Crystal record: CaLuGaSi (Amm2)

CaLuGaSi was built from CaLaGaSi (Amm2) by replacing La by Lu.

How was it computed?
Our DFT code relaxed the cell in r2SCAN, with our DFT code's soft PAW datasets, plane waves to 500 eV, Gaussian smearing of 0.1 eV. A copy was also relaxed with PBEsol (our DFT code).

Computing times, on virtual CPUs of a shared AMD EPYC server
Method | k-points | One run
r2SCAN (our DFT code) | 9×9×9 | 56 s on 1 CPU
PBEsol (our DFT code) | 9×9×9 | 52 s on 1 CPU
SCAN (GPAW) | 9×9×9 | not given
mBEEF (VASP) | 9×9×9 | not given
HSE06 (our DFT code) | 7×7×7 | 97 s on 2 CPUs
HSE03 (our DFT code) | 7×7×7 | 97 s on 2 CPUs
One run is the wall time to compute the 4-atom cell from scratch, at fixed geometry with those k-points, plus any analysis of its bands, orbitals and charges, which differs between methods.

The plasma energy is the unscreened one, from the bands' slopes on the Fermi surface, which was sampled on a fine grid of its own, and not on the k-mesh. It is not the plasmon's energy, which is shifted by transitions between bands. Among metals that have been measured, Drude fits to optical data mostly come within 10% of such values for simple and noble metals. They are up to about 40% lower for transition metals and their compounds, and lower still for strongly correlated ones. The mean over directions is a root mean square. The resistivity is only the part that phonons cause in a perfect, ordered crystal, by the Boltzmann equation with harmonic phonons and no thermal expansion. In tests, half of 74 compounds measured 1.1 to 2 times r2SCAN's value, or 1.2 to 2.1 times PBEsol's, in part from their defects. A quarter measured more, carbides often several times as much, and a few about a third less than was computed. The mean over directions is the inverse of the mean conductivity, and is near a polycrystal's value.

Where are the atoms?
The crystal is orthorhombic, Amm2 (No. 38), with a = 3.946 Å, b = 4.303 Å, c = 10.680 Å. Its sites are Si 2a (0, 0, 0.2848); Ca 2a (0, 0, 0.0035); Ga 2b (1/2, 0, 0.4322); Lu 2b (1/2, 0, 0.7256).

What does the calculation predict?
Method | Formation energy (eV/atom) | Volume per atom (Å³) | Resistivity from phonons at 300 K (mean over directions), in μΩ cm | Drude plasma energy (mean over directions), in eV
r2SCAN | −0.637 | 22.67 | 59.5 | 3.14
PBEsol | −0.596 | 22.05 | 46.4 | 3.38

It has no band gap in r2SCAN, and the states at the Fermi level are mainly Lu d and Ga p. It has none in HSE06 or HSE03 either.

What is known of its stability?
At 0 K, r2SCAN finds no imaginary vibration in a supercell of 108 atoms.